Relaxed structures: Nb3Ga2

Films of Nb3Ga2 with (100) faces were cut to different thicknesses. Each has the bulk's composition, and bare surfaces. The in-plane lattice was held at the bulk's, and all atoms relaxed.

The (100) surface of Nb3Ga2 (P4/mbm), 3.5 Å film, relaxed in PBE (GPAW):
5
Lattice="6.9447 0 0 0 3.5155 0 0 0 15.4342" pbc="T T F"
Ga 2.844 0 6.499
Nb 4.977 1.758 7.065
Nb 0 0 7.717
Nb 1.968 1.758 8.369
Ga 4.101 0 8.936

The (100) surface of Nb3Ga2 (P4/mbm), 6.9 Å film, relaxed in PBE (GPAW):
10
Lattice="6.9447 0 0 0 3.5155 0 0 0 18.9028" pbc="T T F"
Ga 2.679 0 6.573
Nb 4.911 1.758 6.775
Nb 6.851 0 7.729
Ga 4.256 0 8.656
Nb 2.137 1.758 8.793
Nb 5.609 1.758 10.11
Ga 0.784 0 10.247
Nb 3.379 0 11.174
Nb 1.439 1.758 12.128
Ga 6.151 0 12.33

The (100) surface of Nb3Ga2 (P4/mbm), 10.4 Å film, relaxed in PBE (GPAW):
15
Lattice="6.9447 0 0 0 3.5155 0 0 0 22.3713" pbc="T T F"
Ga 2.756 0 6.556
Nb 5.022 1.758 6.753
Nb 6.935 0 7.719
Ga 4.304 0 8.623
Nb 2.2 1.758 8.788
Nb 5.691 1.758 10.018
Ga 0.886 0 10.274
Nb 3.472 0 11.186
Ga 6.059 0 12.097
Nb 1.254 1.758 12.353
Nb 4.745 1.758 13.583
Ga 2.641 0 13.748
Nb 0.01 0 14.652
Nb 1.923 1.758 15.618
Ga 4.189 0 15.815
